Relaxed structures: TiNbC

In TiNbC, every Ti atom was replaced by Zr or Hf. Each began in the structure of TiNbC, and the atoms and the lattice relaxed within its symmetry.

TiNbC (R3m), relaxed in LDA (Quantum ESPRESSO):
{"group": "R3m", "cell": {"a": 3.073, "c": 14.356}, "sites": [["C", "3a", 0, 0, 0.5031], ["Nb", "3a", 0, 0, 0.7514], ["Ti", "3a", 0, 0, 0.2455]]}

ZrNbC (R3m), relaxed in PBEsol (VASP):
{"group": "R3m", "cell": {"a": 3.211, "c": 15.3}, "sites": [["C", "3a", 0, 0, 0.4956], ["Nb", "3a", 0, 0, 0.7556], ["Zr", "3a", 0, 0, 0.2488]]}

ZrNbC (R3m), relaxed in LDA (Quantum ESPRESSO):
{"group": "R3m", "cell": {"a": 3.19, "c": 15.194}, "sites": [["C", "3a", 0, 0, 0.4957], ["Nb", "3a", 0, 0, 0.7553], ["Zr", "3a", 0, 0, 0.249]]}

HfNbC (R3m), relaxed in PBEsol (VASP):
{"group": "R3m", "cell": {"a": 3.186, "c": 15.156}, "sites": [["C", "3a", 0, 0, 0.497], ["Hf", "3a", 0, 0, 0.2486], ["Nb", "3a", 0, 0, 0.7544]]}

HfNbC (R3m), relaxed in LDA (Quantum ESPRESSO):
{"group": "R3m", "cell": {"a": 3.165, "c": 15.053}, "sites": [["C", "3a", 0, 0, 0.503], ["Hf", "3a", 0, 0, 0.7511], ["Nb", "3a", 0, 0, 0.2459]]}

HfNbC (R3m), held on the lattice of TiNbC, relaxed in PBEsol (VASP):
{"group": "R3m", "cell": {"a": 3.094, "c": 14.482}, "sites": [["C", "3a", 0, 0, 0.4971], ["Hf", "3a", 0, 0, 0.2512], ["Nb", "3a", 0, 0, 0.7517]]}

HfNbC (R3m), held on the lattice of TiNbC, relaxed in LDA (Quantum ESPRESSO):
{"group": "R3m", "cell": {"a": 3.073, "c": 14.356}, "sites": [["C", "3a", 0, 0, 0.4971], ["Hf", "3a", 0, 0, 0.2515], ["Nb", "3a", 0, 0, 0.7514]]}
